Crystal record: MgVCrO4 (Imma)

The starting structure is that of MgV2O4 (Fd-3m), with half of the V replaced by Cr in one ordered arrangement.

PBEsol: plane-wave DFT (VASP), gave the structure
PET-OMat-S: machine-learned potential, relaxed for itself

Computing times, on virtual CPUs of a shared server
Method | k-points | One run
PBEsol (VASP) | 7×7×7 | 3.8 min on 8 CPUs
PET-OMat-S | n/a | under 1 s on 1 CPU
One run is the wall time to compute the 14-atom cell from scratch, at fixed geometry with those k-points, plus any analysis of its bands, orbitals and charges, which differs between methods.

PBEsol often misses the gap of magnetic compounds like this one. Bulk MgVCrO4 was computed with one antiparallel order, which can lower its symmetry. At its relaxed geometry under PBEsol, the parallel order ends about 115 meV per magnetic atom higher, and no other order was tried.

Method | Formation energy (eV/atom) | Spin moment per atom (μB) | Volume per atom (Å³) | Bulk modulus (GPa)
PBEsol | −2.385 | 0.14 | 10.25 | n/a
PET-OMat-S | n/a | n/a | 11.10 | 161

It has no band gap in PBEsol.

A sample of this composition has been made, with a cell that fits Fd-3m (Kwon et al., 2019).

At 0 K, PET-OMat-S finds no imaginary vibration at the zone centre.

{"space_group": "Imma (No. 74)", "abc_angstrom": [5.807, 5.964, 8.29], "angles": [90, 90, 90], "sites": [["O", "8h", 0, 0.5205, 0.2401], ["O", "8i", 0.2258, 0.75, 0.0071], ["Mg", "4e", 0, 0.25, 0.3723], ["V", "4d", 0.25, 0.25, 0.75], ["Cr", "4a", 0, 0, 0]]}

Mg has 4 O at 1.95 Å; V has 6 O at 2.00 to 2.02 Å; Cr has 6 O at 1.99 Å.